Relaxed structures: Co2Pt2Ni3

Films of Co2Pt2Ni3 with (11-20) faces were cut to different thicknesses. Each has the bulk's composition, and bare surfaces. Indices refer to the conventional cell of the ordered crystal (R-3m). The in-plane lattice was held at the bulk's, and all atoms relaxed.

The (11-20) surface of Co2Pt2Ni3 (R-3m), 3.9 Å film, spin-polarized, relaxed in r2SCAN:
21
Lattice="14.6302 0.0049 0 -0.4698 4.5094 0 0 0 15.6021" pbc="T T F"
Pt 10.44 0.324 6.431
Pt 3.721 4.191 6.431
Ni 8.108 1.603 6.63
Ni 6.053 2.912 6.63
Co 1.904 0.935 6.67
Ni -0.235 2.255 6.682
Co 12.256 3.579 6.67
Ni 0 0 7.801
Ni 6.247 0.648 7.801
Co 12.45 1.313 7.801
Pt 3.968 1.933 7.801
Pt 10.193 2.581 7.801
Co 1.711 3.202 7.801
Ni 7.913 3.867 7.801
Co 1.904 0.935 8.932
Ni -0.235 2.255 8.92
Co 12.256 3.579 8.932
Ni 8.108 1.603 8.972
Ni 6.053 2.912 8.972
Pt 10.44 0.324 9.171
Pt 3.721 4.191 9.171

The (11-20) surface of Co2Pt2Ni3 (R-3m), 3.9 Å film, spin-polarized, relaxed in PBEsol:
21
Lattice="14.4969 0 0 -0.467 4.4826 0 0 0 15.6021" pbc="T T F"
Pt 10.359 0.32 6.449
Pt 3.671 4.163 6.449
Co 1.886 0.948 6.686
Ni 8.046 1.575 6.665
Ni -0.234 2.241 6.688
Ni 5.984 2.907 6.665
Co 12.144 3.535 6.686
Ni 0 0 7.801
Ni 6.165 0.629 7.801
Co 12.338 1.27 7.801
Pt 3.931 1.922 7.801
Pt 10.099 2.561 7.801
Co 1.692 3.212 7.801
Ni 7.865 3.854 7.801
Co 1.886 0.948 8.916
Ni 8.046 1.575 8.937
Ni -0.234 2.241 8.914
Ni 5.984 2.907 8.937
Co 12.144 3.535 8.916
Pt 10.359 0.32 9.153
Pt 3.671 4.163 9.153

The (11-20) surface of Co2Pt2Ni3 (R-3m), 5.2 Å film, spin-polarized, relaxed in r2SCAN:
28
Lattice="14.6302 0.0049 0 -0.4698 4.5094 0 0 0 16.9031" pbc="T T F"
Pt 10.471 0.3 6.406
Pt 3.689 4.215 6.406
Ni 8.106 1.61 6.686
Ni 6.054 2.905 6.686
Co 1.893 0.966 6.782
Ni -0.235 2.255 6.764
Co 12.268 3.548 6.782
Ni 6.249 0.65 7.745
Co 12.458 1.274 7.74
Pt 3.987 1.961 7.707
Pt 10.174 2.553 7.707
Co 1.702 3.24 7.74
Ni 7.911 3.864 7.745
Ni 0 0 7.78
Ni -0.235 2.255 9.123
Pt 10.409 0.299 9.197
Co 1.937 0.985 9.163
Ni 8.146 1.609 9.158
Ni 6.014 2.905 9.158
Co 12.223 3.529 9.163
Pt 3.752 4.215 9.197
Ni 0 0 10.139
Co 12.503 1.293 10.122
Co 1.658 3.221 10.122
Ni 6.289 0.65 10.217
Ni 7.871 3.864 10.217
Pt 3.924 1.96 10.497
Pt 10.236 2.554 10.497

The (11-20) surface of Co2Pt2Ni3 (R-3m), 5.2 Å film, spin-polarized, relaxed in PBEsol:
28
Lattice="14.4969 0 0 -0.467 4.4826 0 0 0 16.9031" pbc="T T F"
Pt 10.37 0.301 6.428
Pt 3.66 4.182 6.428
Ni 8.051 1.576 6.723
Ni 5.978 2.906 6.723
Co 1.875 0.962 6.783
Ni -0.234 2.241 6.784
Co 12.155 3.52 6.783
Pt 3.939 1.939 7.713
Pt 10.091 2.544 7.713
Ni 0 0 7.765
Ni 6.193 0.623 7.769
Co 12.351 1.246 7.761
Co 1.678 3.237 7.761
Ni 7.837 3.859 7.769
Co 1.912 0.996 9.142
Ni 8.07 1.618 9.134
Ni -0.234 2.241 9.138
Ni 5.96 2.865 9.134
Co 12.118 3.487 9.142
Pt 10.325 0.303 9.19
Pt 3.705 4.18 9.19
Ni 0 0 10.119
Co 12.389 1.279 10.12
Co 1.641 3.204 10.12
Ni 6.212 0.665 10.18
Ni 7.818 3.817 10.18
Pt 3.894 1.94 10.475
Pt 10.136 2.542 10.475

The (11-20) surface of Co2Pt2Ni3 (R-3m), 6.5 Å film, spin-polarized, relaxed in r2SCAN:
35
Lattice="14.6302 0.0049 0 -0.4698 4.5094 0 0 0 18.2041" pbc="T T F"
Pt 10.449 0.311 6.424
Pt 3.712 4.203 6.424
Ni 8.105 1.582 6.683
Ni 6.056 2.932 6.683
Co 1.887 0.949 6.768
Ni -0.235 2.255 6.793
Co 12.273 3.565 6.768
Pt 3.988 1.949 7.681
Pt 10.173 2.565 7.681
Ni 0 0 7.839
Ni 6.256 0.647 7.787
Co 12.472 1.289 7.811
Co 1.688 3.225 7.811
Ni 7.904 3.868 7.787
Pt 10.426 0.315 9.102
Co 1.909 0.997 9.102
Ni 8.081 1.592 9.102
Ni -0.235 2.255 9.102
Ni 6.079 2.922 9.102
Co 12.252 3.517 9.102
Pt 3.735 4.199 9.102
Ni 0 0 10.365
Ni 6.256 0.647 10.417
Co 12.472 1.289 10.394
Co 1.688 3.225 10.394
Ni 7.904 3.868 10.417
Pt 3.988 1.949 10.523
Pt 10.173 2.565 10.523
Co 1.887 0.949 11.436
Ni -0.235 2.255 11.411
Co 12.273 3.565 11.436
Ni 8.105 1.582 11.521
Ni 6.056 2.932 11.521
Pt 10.449 0.311 11.78
Pt 3.712 4.203 11.78

The (11-20) surface of Co2Pt2Ni3 (R-3m), 6.5 Å film, spin-polarized, relaxed in PBEsol:
35
Lattice="14.4969 0 0 -0.467 4.4826 0 0 0 18.2041" pbc="T T F"
Pt 10.379 0.325 6.437
Pt 3.651 4.158 6.437
Ni 8.045 1.583 6.725
Ni 5.985 2.9 6.725
Co 1.859 0.924 6.769
Ni -0.234 2.241 6.791
Co 12.171 3.559 6.769
Pt 3.93 1.921 7.685
Pt 10.1 2.562 7.685
Ni 0 0 7.834
Ni 6.187 0.63 7.791
Co 12.369 1.288 7.823
Co 1.661 3.195 7.823
Ni 7.843 3.852 7.791
Pt 10.327 0.321 9.102
Co 1.9 0.974 9.102
Ni 8.029 1.588 9.102
Ni -0.234 2.241 9.102
Ni 6.001 2.895 9.102
Co 12.129 3.509 9.102
Pt 3.703 4.162 9.102
Ni 0 0 10.37
Ni 6.187 0.63 10.413
Co 12.369 1.288 10.381
Co 1.661 3.195 10.381
Ni 7.843 3.852 10.413
Pt 3.93 1.921 10.519
Pt 10.1 2.562 10.519
Co 1.859 0.924 11.436
Ni -0.234 2.241 11.413
Co 12.171 3.559 11.436
Ni 8.045 1.583 11.48
Ni 5.985 2.9 11.48
Pt 10.379 0.325 11.767
Pt 3.651 4.158 11.767
